Relaxed structures: Ag2CO3

In Ag2CO3, a fraction x of the C atoms was replaced by Si. Every composition used one cell of 12 atoms with 2 of these sites, and the atoms and the lattice relaxed.

Ag2CO3 (P21/m), relaxed in r2SCAN (VASP):
{"group": "P2_1/m", "cell": {"a": 3.174, "b": 9.658, "c": 4.906, "beta": 93.61}, "sites": [["Ag", "4f", 0.2361, 0.5715, 0.201], ["C", "2e", 0.2018, 0.25, 0.2848], ["O", "2e", 0.0221, 0.25, 0.0389], ["O", "4f", 0.2907, 0.1345, 0.4065]]}

Ag2CO3 (P21/m), relaxed in vdW-DF2 (VASP):
{"group": "P2_1/m", "cell": {"a": 3.406, "b": 9.901, "c": 5.085, "beta": 96.34}, "sites": [["Ag", "4f", 0.2306, 0.5715, 0.2056], ["C", "2e", 0.1821, 0.25, 0.289], ["O", "2e", 0.0107, 0.75, 0.9506], ["O", "4f", 0.2756, 0.1359, 0.4084]]}

Ag4SiCO6 (Pm), relaxed in PBEsol (VASP):
{"group": "Pm", "cell": {"a": 2.947, "b": 10.123, "c": 4.984, "beta": 92.5}, "sites": [["Ag", "2c", 0.28, 0.3079, 0.2167], ["Ag", "2c", 0.7866, 0.1798, 0.8018], ["C", "1a", 0.0873, 0, 0.2724], ["O", "1a", 0.9173, 0, 0.024], ["O", "1b", 0.2715, 0.5, 0.9454], ["O", "2c", 0.1682, 0.11, 0.3943], ["O", "2c", 0.7483, 0.3645, 0.588], ["Si", "1b", 0.7577, 0.5, 0.7567]]}

Ag4SiCO6 (Pm), relaxed in vdW-DF2 (VASP):
{"group": "Pm", "cell": {"a": 3.067, "b": 10.423, "c": 5.23, "beta": 93.07}, "sites": [["Ag", "2c", 0.2499, 0.3126, 0.2249], ["Ag", "2c", 0.7902, 0.1759, 0.7969], ["C", "1a", 0.1136, 0, 0.2735], ["O", "1a", 0.9507, 0, 0.0325], ["O", "1b", 0.2603, 0.5, 0.9309], ["O", "2c", 0.1919, 0.1078, 0.3914], ["O", "2c", 0.7333, 0.3666, 0.5931], ["Si", "1b", 0.7448, 0.5, 0.7505]]}

Ag2SiO3 (Pmmn), relaxed in r2SCAN (VASP):
{"group": "Pmmn", "origin": 2, "cell": {"a": 2.905, "b": 10.85, "c": 4.882}, "sites": [["Ag", "4e", 0.25, 0.5626, 0.2158], ["O", "2b", 0.25, 0.75, 0.9515], ["O", "4e", 0.25, 0.1242, 0.4116], ["Si", "2a", 0.25, 0.25, 0.2434]]}
